Relaxed structures: Ca2Cu4ZnGe3

In Ca2Cu4ZnGe3, one Zn atom in 4 was replaced by Al or Ga. All runs used one cell of 40 atoms, in which the atoms and the lattice relaxed.

Ca2Cu4ZnGe3 (P-4m2), relaxed in PBEsol:
{"group": "P-4m2", "cell": {"a": 4.076, "c": 10.077}, "sites": [["Ca", "2g", 0, 0.5, 0.755], ["Cu", "1a", 0, 0, 0], ["Cu", "1b", 0.5, 0.5, 0], ["Cu", "2g", 0, 0.5, 0.3664], ["Ge", "1d", 0, 0, 0.5], ["Ge", "2g", 0, 0.5, 0.1318], ["Zn", "1c", 0.5, 0.5, 0.5]]}

Ca2Cu4ZnGe3 (P-4m2), relaxed in r2SCAN+D3(BJ):
{"group": "P-4m2", "cell": {"a": 4.075, "c": 10.054}, "sites": [["Ca", "2g", 0, 0.5, 0.7547], ["Cu", "1a", 0, 0, 0], ["Cu", "1b", 0.5, 0.5, 0], ["Cu", "2g", 0, 0.5, 0.3671], ["Ge", "1d", 0, 0, 0.5], ["Ge", "2g", 0, 0.5, 0.1322], ["Zn", "1c", 0.5, 0.5, 0.5]]}

Ca2Cu4ZnGe3 (P-4m2), relaxed in HSE06:
{"group": "P-4m2", "cell": {"a": 4.154, "c": 10.189}, "sites": [["Ca", "2g", 0, 0.5, 0.7582], ["Cu", "1a", 0, 0, 0], ["Cu", "1b", 0.5, 0.5, 0], ["Cu", "2g", 0, 0.5, 0.3662], ["Ge", "1d", 0, 0, 0.5], ["Ge", "2g", 0, 0.5, 0.131], ["Zn", "1c", 0.5, 0.5, 0.5]]}

Al substituting for Zn in Ca2Cu4ZnGe3 (P-4m2), 1 in 4, relaxed in r2SCAN:
{"group": "I-4m2", "cell": {"a": 8.181, "c": 20.405}, "sites": [["Al", "2d", 0, 0.5, 0.75], ["Ca", "8i", 0, 0.2496, 0.1226], ["Ca", "8i", 0, 0.2499, 0.622], ["Cu", "2a", 0, 0, 0], ["Cu", "2b", 0, 0, 0.5], ["Cu", "4f", 0, 0.5, 0.0002], ["Cu", "8g", 0.2492, 0.2492, 0.5], ["Cu", "8i", 0, 0.2489, 0.3162], ["Cu", "8i", 0, 0.2525, 0.8179], ["Ge", "8h", 0.2485, 0.2515, 0.75], ["Ge", "8i", 0, 0.2491, 0.9348], ["Ge", "8i", 0, 0.2505, 0.4337], ["Zn", "2c", 0, 0.5, 0.25], ["Zn", "4e", 0, 0, 0.2484]]}

Al substituting for Zn in Ca2Cu4ZnGe3 (P-4m2), 1 in 4, relaxed in PBEsol:
{"group": "I-4m2", "cell": {"a": 8.121, "c": 20.322}, "sites": [["Al", "2c", 0, 0.5, 0.25], ["Ca", "8i", 0, 0.2496, 0.122], ["Ca", "8i", 0, 0.2497, 0.6226], ["Cu", "2a", 0, 0, 0], ["Cu", "2b", 0, 0, 0.5], ["Cu", "4f", 0, 0.5, 0.5001], ["Cu", "8g", 0.2494, 0.2494, 0], ["Cu", "8i", 0, 0.2492, 0.8169], ["Cu", "8i", 0, 0.252, 0.3181], ["Ge", "8h", 0.2492, 0.2508, 0.25], ["Ge", "8i", 0, 0.2493, 0.4346], ["Ge", "8i", 0, 0.2504, 0.9338], ["Zn", "2d", 0, 0.5, 0.75], ["Zn", "4e", 0, 0, 0.2513]]}

Al substituting for Zn in Ca2Cu4ZnGe3 (P-4m2), 1 in 4, relaxed in r2SCAN+D3(BJ):
{"group": "I-4m2", "cell": {"a": 8.114, "c": 20.296}, "sites": [["Al", "2d", 0, 0.5, 0.75], ["Ca", "8i", 0, 0.2496, 0.1228], ["Ca", "8i", 0, 0.2498, 0.6222], ["Cu", "2a", 0, 0, 0], ["Cu", "2b", 0, 0, 0.5], ["Cu", "4f", 0, 0.5, 0.0002], ["Cu", "8g", 0.2492, 0.2492, 0.5], ["Cu", "8i", 0, 0.2491, 0.3165], ["Cu", "8i", 0, 0.2523, 0.818], ["Ge", "8h", 0.2486, 0.2514, 0.75], ["Ge", "8i", 0, 0.2491, 0.9345], ["Ge", "8i", 0, 0.2505, 0.4335], ["Zn", "2c", 0, 0.5, 0.25], ["Zn", "4e", 0, 0, 0.2485]]}

Al substituting for Zn in Ca2Cu4ZnGe3 (P-4m2), 1 in 4, relaxed in HSE06:
{"group": "I-4m2", "cell": {"a": 8.25, "c": 20.622}, "sites": [["Al", "2d", 0, 0.5, 0.75], ["Ca", "8i", 0, 0.2491, 0.1212], ["Ca", "8i", 0, 0.2505, 0.6211], ["Cu", "2a", 0, 0, 0], ["Cu", "2b", 0, 0, 0.5], ["Cu", "4f", 0, 0.5, 0.0003], ["Cu", "8g", 0.2487, 0.2487, 0.5], ["Cu", "8i", 0, 0.2483, 0.3168], ["Cu", "8i", 0, 0.2546, 0.8189], ["Ge", "8h", 0.2477, 0.2523, 0.75], ["Ge", "8i", 0, 0.2486, 0.9354], ["Ge", "8i", 0, 0.2505, 0.4338], ["Zn", "2c", 0, 0.5, 0.25], ["Zn", "4e", 0, 0, 0.2473]]}

Ga substituting for Zn in Ca2Cu4ZnGe3 (P-4m2), 1 in 4, relaxed in r2SCAN:
{"group": "I-4m2", "cell": {"a": 8.202, "c": 20.319}, "sites": [["Ca", "8i", 0, 0.2494, 0.1223], ["Ca", "8i", 0, 0.251, 0.6228], ["Cu", "2a", 0, 0, 0], ["Cu", "2b", 0, 0, 0.5], ["Cu", "4f", 0, 0.5, 0.5004], ["Cu", "8g", 0.2499, 0.2499, 0.5], ["Cu", "8i", 0, 0.2496, 0.3171], ["Cu", "8i", 0, 0.2517, 0.8164], ["Ga", "2d", 0, 0.5, 0.75], ["Ge", "8h", 0.2477, 0.2523, 0.25], ["Ge", "8i", 0, 0.249, 0.9342], ["Ge", "8i", 0, 0.2502, 0.4343], ["Zn", "2c", 0, 0.5, 0.25], ["Zn", "4e", 0, 0, 0.2493]]}

Ga substituting for Zn in Ca2Cu4ZnGe3 (P-4m2), 1 in 4, relaxed in PBEsol:
{"group": "I-4m2", "cell": {"a": 8.136, "c": 20.26}, "sites": [["Ca", "8i", 0, 0.2495, 0.1225], ["Ca", "8i", 0, 0.2506, 0.6229], ["Cu", "2a", 0, 0, 0], ["Cu", "2b", 0, 0, 0.5], ["Cu", "4f", 0, 0.5, 0.5004], ["Cu", "8g", 0.2499, 0.2499, 0], ["Cu", "8i", 0, 0.2497, 0.3177], ["Cu", "8i", 0, 0.2516, 0.8169], ["Ga", "2d", 0, 0.5, 0.75], ["Ge", "8h", 0.2476, 0.2524, 0.25], ["Ge", "8i", 0, 0.2492, 0.9341], ["Ge", "8i", 0, 0.2502, 0.4344], ["Zn", "2c", 0, 0.5, 0.25], ["Zn", "4e", 0, 0, 0.2495]]}

Ga substituting for Zn in Ca2Cu4ZnGe3 (P-4m2), 1 in 4, relaxed in r2SCAN+D3(BJ):
{"group": "I-4m2", "cell": {"a": 8.131, "c": 20.22}, "sites": [["Ca", "8i", 0, 0.2495, 0.1225], ["Ca", "8i", 0, 0.2509, 0.6229], ["Cu", "2a", 0, 0, 0], ["Cu", "2b", 0, 0, 0.5], ["Cu", "4f", 0, 0.5, 0.5004], ["Cu", "8g", 0.2499, 0.2499, 0.5], ["Cu", "8i", 0, 0.2495, 0.3173], ["Cu", "8i", 0, 0.2517, 0.8167], ["Ga", "2d", 0, 0.5, 0.75], ["Ge", "8h", 0.2478, 0.2522, 0.25], ["Ge", "8i", 0, 0.249, 0.934], ["Ge", "8i", 0, 0.2502, 0.4341], ["Zn", "2c", 0, 0.5, 0.25], ["Zn", "4e", 0, 0, 0.2493]]}

Ga substituting for Zn in Ca2Cu4ZnGe3 (P-4m2), 1 in 4, relaxed in HSE06:
{"group": "I-4m2", "cell": {"a": 8.272, "c": 20.537}, "sites": [["Ca", "8i", 0, 0.249, 0.1209], ["Ca", "8i", 0, 0.2516, 0.622], ["Cu", "2a", 0, 0, 0], ["Cu", "2b", 0, 0, 0.5], ["Cu", "4f", 0, 0.5, 0.5004], ["Cu", "8g", 0.2495, 0.2495, 0.5], ["Cu", "8i", 0, 0.2492, 0.3178], ["Cu", "8i", 0, 0.2531, 0.8174], ["Ga", "2d", 0, 0.5, 0.75], ["Ge", "8h", 0.2481, 0.2519, 0.25], ["Ge", "8i", 0, 0.2487, 0.9348], ["Ge", "8i", 0, 0.2501, 0.4346], ["Zn", "2c", 0, 0.5, 0.25], ["Zn", "4e", 0, 0, 0.2484]]}
